Relaxed structures: InAlP2

Films of InAlP2 with (100) faces were cut to different thicknesses. Each has the bulk's composition, and bare surfaces. Indices refer to the conventional cell of the ordered crystal (P-4m2). On the cubic axes of the simpler crystal in which Al and In aren't told apart, (100) is of the type {110}. The in-plane lattice was held at the bulk's, and all atoms relaxed.

The (100) surface of InAlP2 (P-4m2), 6.0 Å film, relaxed in r2SCAN (VASP):
12
Lattice="4.0159 0 0 0 11.3845 0 0 0 17.0073" pbc="T T F"
P 2.008 11.354 6.201
P 2.008 5.715 6.403
In 0 1.322 6.775
Al 0 6.81 6.912
P 0 3.212 8.504
Al 2.008 4.553 8.504
P 0 8.543 8.504
In 2.008 10.138 8.504
Al 0 6.81 10.095
In 0 1.322 10.232
P 2.008 5.715 10.604
P 2.008 11.354 10.807

The (100) surface of InAlP2 (P-4m2), 6.0 Å film, relaxed in PBEsol (GPAW):
12
Lattice="4.01 0 0 0 11.3289 0 0 0 17.0073" pbc="T T F"
P 2.005 11.29 6.194
P 2.005 5.668 6.379
In 0 1.307 6.796
Al 0 6.774 6.927
P 0 3.199 8.504
Al 2.005 4.548 8.504
P 0 8.531 8.504
In 2.005 10.114 8.504
Al 0 6.774 10.08
In 0 1.307 10.212
P 2.005 5.668 10.628
P 2.005 11.29 10.813

The (100) surface of InAlP2 (P-4m2), 10.0 Å film, relaxed in r2SCAN (VASP):
20
Lattice="4.0159 0 0 0 11.3845 0 0 0 21.0146" pbc="T T F"
P 2.008 11.306 6.17
P 2.008 5.686 6.433
In 0 1.229 6.838
Al 0 6.73 7.012
In 2.008 10.013 8.386
P 0 3.163 8.458
Al 2.008 4.469 8.458
P 0 8.464 8.553
P 2.008 0.082 10.507
In 0 1.634 10.507
P 2.008 5.749 10.507
Al 0 7.108 10.507
P 0 8.464 12.462
P 0 3.163 12.557
Al 2.008 4.469 12.557
In 2.008 10.013 12.629
Al 0 6.73 14.002
In 0 1.229 14.177
P 2.008 5.686 14.581
P 2.008 11.306 14.845

The (100) surface of InAlP2 (P-4m2), 10.0 Å film, relaxed in PBEsol (GPAW):
20
Lattice="4.01 0 0 0 11.3289 0 0 0 21.0146" pbc="T T F"
P 2.005 11.245 6.169
P 2.005 5.635 6.407
In 0 1.211 6.864
Al 0 6.683 7.032
In 2.005 9.979 8.389
P 0 3.146 8.465
Al 2.005 4.455 8.459
P 0 8.444 8.552
P 2.005 0.084 10.507
In 0 1.626 10.507
P 2.005 5.73 10.507
Al 0 7.087 10.507
P 0 8.444 12.462
P 0 3.146 12.55
Al 2.005 4.455 12.556
In 2.005 9.979 12.625
Al 0 6.683 13.982
In 0 1.211 14.15
P 2.005 5.635 14.607
P 2.005 11.245 14.846

The (100) surface of InAlP2 (P-4m2), 14.0 Å film, relaxed in r2SCAN (VASP):
28
Lattice="4.0159 0 0 0 11.3845 0 0 0 25.022" pbc="T T F"
P 2.008 11.283 6.139
P 2.008 5.669 6.443
In 0 1.205 6.818
Al 0 6.706 7.033
In 2.008 9.977 8.344
P 0 3.127 8.452
Al 2.008 4.433 8.454
P 0 8.438 8.578
P 2.008 0.056 10.458
In 0 1.596 10.512
P 2.008 5.738 10.499
Al 0 7.077 10.542
P 0 3.153 12.511
Al 2.008 4.448 12.511
P 0 8.386 12.511
In 2.008 9.942 12.511
In 0 1.596 14.51
P 2.008 5.738 14.523
Al 0 7.077 14.48
P 2.008 0.056 14.564
P 0 8.438 16.444
P 0 3.127 16.57
Al 2.008 4.433 16.568
In 2.008 9.977 16.678
Al 0 6.706 17.989
In 0 1.205 18.204
P 2.008 5.669 18.579
P 2.008 11.283 18.882

The (100) surface of InAlP2 (P-4m2), 14.0 Å film, relaxed in PBEsol (GPAW):
28
Lattice="4.01 0 0 0 11.3289 0 0 0 25.022" pbc="T T F"
P 2.005 11.22 6.144
P 2.005 5.618 6.419
In 0 1.184 6.851
Al 0 6.658 7.057
In 2.005 9.941 8.353
P 0 3.108 8.464
Al 2.005 4.415 8.456
P 0 8.417 8.583
P 2.005 0.058 10.462
In 0 1.588 10.515
P 2.005 5.715 10.497
Al 0 7.052 10.542
P 0 3.131 12.511
Al 2.005 4.428 12.511
P 0 8.364 12.511
In 2.005 9.904 12.511
In 0 1.588 14.507
P 2.005 5.715 14.525
Al 0 7.052 14.48
P 2.005 0.058 14.56
P 0 8.417 16.439
P 0 3.108 16.558
Al 2.005 4.415 16.566
In 2.005 9.941 16.669
Al 0 6.658 17.965
In 0 1.184 18.171
P 2.005 5.618 18.603
P 2.005 11.22 18.878

The (100) surface of InAlP2 (P-4m2), 18.0 Å film, relaxed in r2SCAN (VASP):
36
Lattice="4.0159 0 0 0 11.3845 0 0 0 29.0293" pbc="T T F"
P 2.008 11.268 6.129
P 2.008 5.66 6.444
In 0 1.19 6.812
Al 0 6.694 7.04
In 2.008 9.959 8.33
P 0 3.115 8.445
Al 2.008 4.421 8.453
P 0 8.423 8.588
P 2.008 0.045 10.437
In 0 1.586 10.506
P 2.008 5.722 10.502
Al 0 7.061 10.555
P 0 3.132 12.51
Al 2.008 4.426 12.51
P 0 8.365 12.53
In 2.008 9.918 12.473
P 2.008 0.041 14.515
In 0 1.573 14.515
P 2.008 5.741 14.515
Al 0 7.06 14.515
P 0 3.132 16.519
Al 2.008 4.426 16.519
P 0 8.365 16.5
In 2.008 9.918 16.556
In 0 1.586 18.523
P 2.008 5.722 18.527
Al 0 7.061 18.475
P 2.008 0.045 18.592
P 0 8.423 20.441
P 0 3.115 20.585
Al 2.008 4.421 20.576
In 2.008 9.959 20.699
Al 0 6.694 21.99
In 0 1.19 22.217
P 2.008 5.66 22.585
P 2.008 11.268 22.901

The (100) surface of InAlP2 (P-4m2), 18.0 Å film, relaxed in PBEsol (GPAW):
36
Lattice="4.01 0 0 0 11.3289 0 0 0 29.0293" pbc="T T F"
P 2.005 11.204 6.134
P 2.005 5.609 6.422
In 0 1.168 6.846
Al 0 6.646 7.066
In 2.005 9.922 8.341
P 0 3.094 8.457
Al 2.005 4.402 8.456
P 0 8.401 8.596
P 2.005 0.047 10.442
In 0 1.576 10.511
P 2.005 5.698 10.502
Al 0 7.035 10.558
P 0 3.108 12.513
Al 2.005 4.404 12.51
P 0 8.342 12.533
In 2.005 9.879 12.475
P 2.005 0.044 14.515
In 0 1.563 14.515
P 2.005 5.716 14.515
Al 0 7.033 14.515
P 0 3.108 16.516
Al 2.005 4.404 16.519
P 0 8.342 16.496
In 2.005 9.879 16.554
In 0 1.576 18.519
P 2.005 5.698 18.528
Al 0 7.035 18.471
P 2.005 0.047 18.587
P 0 8.401 20.433
P 0 3.094 20.572
Al 2.005 4.402 20.573
In 2.005 9.922 20.689
Al 0 6.646 21.963
In 0 1.168 22.183
P 2.005 5.609 22.607
P 2.005 11.204 22.895
